Relaxed structures: BaSrZr2S6

In BaSrZr2S6, every S atom was replaced by O, Se or Te. Each began in the structure of BaSrZr2S6, and the atoms and the lattice relaxed within its symmetry.

BaSrZr2Se6 (P-6m2), unstable to distortion according to a learned potential, relaxed in PBEsol (VASP):
{"group": "P-6m2", "cell": {"a": 7.026, "c": 6.279}, "sites": [["Ba", "1c", "1/3", "2/3", 0], ["Se", "3j", 0.3123, 0.1561, 0], ["Se", "3k", 0.0206, 0.5103, 0.5], ["Sr", "1b", 0, 0, 0.5], ["Zr", "2i", "2/3", "1/3", 0.2499]]}

BaSrZr2Te6 (P-6m2), unstable to distortion according to a learned potential, relaxed in PBEsol (VASP):
{"group": "P-6m2", "cell": {"a": 7.627, "c": 6.466}, "sites": [["Ba", "1c", "1/3", "2/3", 0], ["Sr", "1b", 0, 0, 0.5], ["Te", "3j", 0.3064, 0.1532, 0], ["Te", "3k", 0.0259, 0.513, 0.5], ["Zr", "2i", "2/3", "1/3", 0.2497]]}

BaSrZr2Se6 (P-6m2), held on the lattice of BaSrZr2S6, relaxed in PBEsol (VASP):
{"group": "P-6m2", "cell": {"a": 6.716, "c": 6.139}, "sites": [["Ba", "1c", "1/3", "2/3", 0], ["Se", "3j", 0.3014, 0.1507, 0], ["Se", "3k", 0.0312, 0.5156, 0.5], ["Sr", "1b", 0, 0, 0.5], ["Zr", "2i", "2/3", "1/3", 0.2499]]}
